Relaxed structures: CaPd2Sn

One point defect at a time was put into CaPd2Sn: Pd vacancy; Pd-on-Sn antisite. The perfect cell has 32 atoms. Its lattice was held, and the atoms relaxed.

CaPd2Sn (Pmmn), relaxed in PBEsol:
{"group": "Pmmn", "origin": 2, "cell": {"a": 4.568, "b": 6.826, "c": 5.281}, "sites": [["Ca", "2a", 0.25, 0.25, 0.8278], ["Pd", "4e", 0.25, 0.042, 0.3455], ["Sn", "2b", 0.25, 0.75, 0.6955]]}

A neutral Pd vacancy in CaPd2Sn (Pmmn), 32-atom cell, relaxed in r2SCAN:
31
Lattice="9.2032 0 0 -4.6016 -6.9211 -5.3587 4.6016 6.9211 -5.3587" pbc="T T T"
Sn 6.902 -0.016 -9.035
Sn 2.301 0.055 -8.997
Pd 0.018 -1.403 -8.827
Pd 4.583 -1.403 -8.827
Pd 4.59 1.424 -8.834
Pd 9.214 1.424 -8.834
Pd 6.902 2.048 -7.271
Pd 6.902 -2.052 -7.237
Pd 2.301 -2.014 -7.226
Sn 0 -3.462 -7.05
Sn 4.602 -3.462 -7.05
Sn 4.589 3.449 -7.052
Sn 9.216 3.449 -7.052
Ca 4.64 -0.006 -6.257
Ca 9.165 -0.006 -6.257
Ca 2.301 -3.44 -4.463
Ca 6.902 3.474 -4.478
Ca 11.504 3.483 -4.488
Ca -2.301 -3.56 -4.38
Sn 2.301 -0.013 -3.668
Sn 6.902 0.004 -3.665
Pd -0.02 -1.411 -3.475
Pd 4.621 -1.411 -3.475
Pd 4.599 1.434 -3.507
Pd 9.206 1.434 -3.507
Pd 6.902 -2.1 -1.894
Pd 2.301 -2.034 -1.88
Pd 2.301 2.046 -1.895
Pd 6.902 2.055 -1.885
Ca 0.003 -0.003 -0.9
Ca 4.598 -0.003 -0.9

A neutral Pd vacancy in CaPd2Sn (Pmmn), 32-atom cell, relaxed in PBEsol:
31
Lattice="9.136 0 0 -4.568 -6.8261 -5.2805 4.568 6.8261 -5.2805" pbc="T T T"
Sn 6.852 -0.021 -8.95
Sn 2.284 0.058 -8.905
Pd 0.019 -1.405 -8.718
Pd 4.549 -1.405 -8.718
Pd 4.567 1.423 -8.744
Pd 9.137 1.423 -8.744
Pd 2.284 -1.976 -7.099
Pd 6.852 -2 -7.095
Pd 6.852 1.996 -7.134
Sn -0.001 -3.415 -6.891
Sn 4.569 -3.415 -6.891
Sn 4.549 3.397 -6.911
Sn 9.155 3.397 -6.911
Ca 4.588 0.004 -6.187
Ca 9.116 0.004 -6.187
Ca 2.284 -3.397 -4.378
Ca 6.852 3.424 -4.391
Ca 11.42 3.431 -4.399
Ca -2.284 -3.496 -4.296
Sn 6.852 0.005 -3.668
Sn 2.284 -0.017 -3.644
Pd -0.02 -1.417 -3.457
Pd 4.588 -1.417 -3.457
Pd 4.565 1.432 -3.477
Pd 9.139 1.432 -3.477
Pd 2.284 -1.996 -1.824
Pd 6.852 -2.033 -1.833
Pd 2.284 2.003 -1.839
Pd 6.852 2.003 -1.831
Ca 0.005 -0.008 -0.908
Ca 4.563 -0.008 -0.908

A neutral Pd-on-Sn antisite in CaPd2Sn (Pmmn), 32-atom cell, relaxed in r2SCAN:
{"group": "Imm2", "cell": {"a": 9.203, "b": 13.842, "c": 10.717}, "sites": [["Ca", "4c", 0.2331, 0, 0.1732], ["Ca", "4c", 0.2485, 0, 0.6675], ["Ca", "4d", 0, 0.2386, 0.334], ["Ca", "4d", 0, 0.2522, 0.8325], ["Pd", "2a", 0, 0, 0.3809], ["Pd", "4d", 0, 0.1392, 0.5727], ["Pd", "4d", 0, 0.1493, 0.0733], ["Pd", "4d", 0, 0.3473, 0.5712], ["Pd", "4d", 0, 0.3531, 0.0778], ["Pd", "8e", 0.2497, 0.3977, 0.4274], ["Pd", "8e", 0.25, 0.1001, 0.4281], ["Sn", "2a", 0, 0, 0.9078], ["Sn", "2b", 0, 0.5, 0.413], ["Sn", "2b", 0, 0.5, 0.9074], ["Sn", "8e", 0.2487, 0.2478, 0.5912]]}

A neutral Pd-on-Sn antisite in CaPd2Sn (Pmmn), 32-atom cell, relaxed in PBEsol:
{"group": "Imm2", "cell": {"a": 9.136, "b": 13.652, "c": 10.561}, "sites": [["Ca", "4c", 0.2341, 0, 0.171], ["Ca", "4c", 0.2493, 0, 0.6661], ["Ca", "4d", 0, 0.2392, 0.3359], ["Ca", "4d", 0, 0.2519, 0.8343], ["Pd", "2a", 0, 0, 0.3778], ["Pd", "4d", 0, 0.1368, 0.5746], ["Pd", "4d", 0, 0.1483, 0.0756], ["Pd", "4d", 0, 0.3488, 0.5742], ["Pd", "4d", 0, 0.3548, 0.0796], ["Pd", "8e", 0.2498, 0.1012, 0.4258], ["Pd", "8e", 0.2498, 0.3961, 0.4249], ["Sn", "2a", 0, 0, 0.9038], ["Sn", "2b", 0, 0.5, 0.4087], ["Sn", "2b", 0, 0.5, 0.9019], ["Sn", "8e", 0.2484, 0.2475, 0.5955]]}
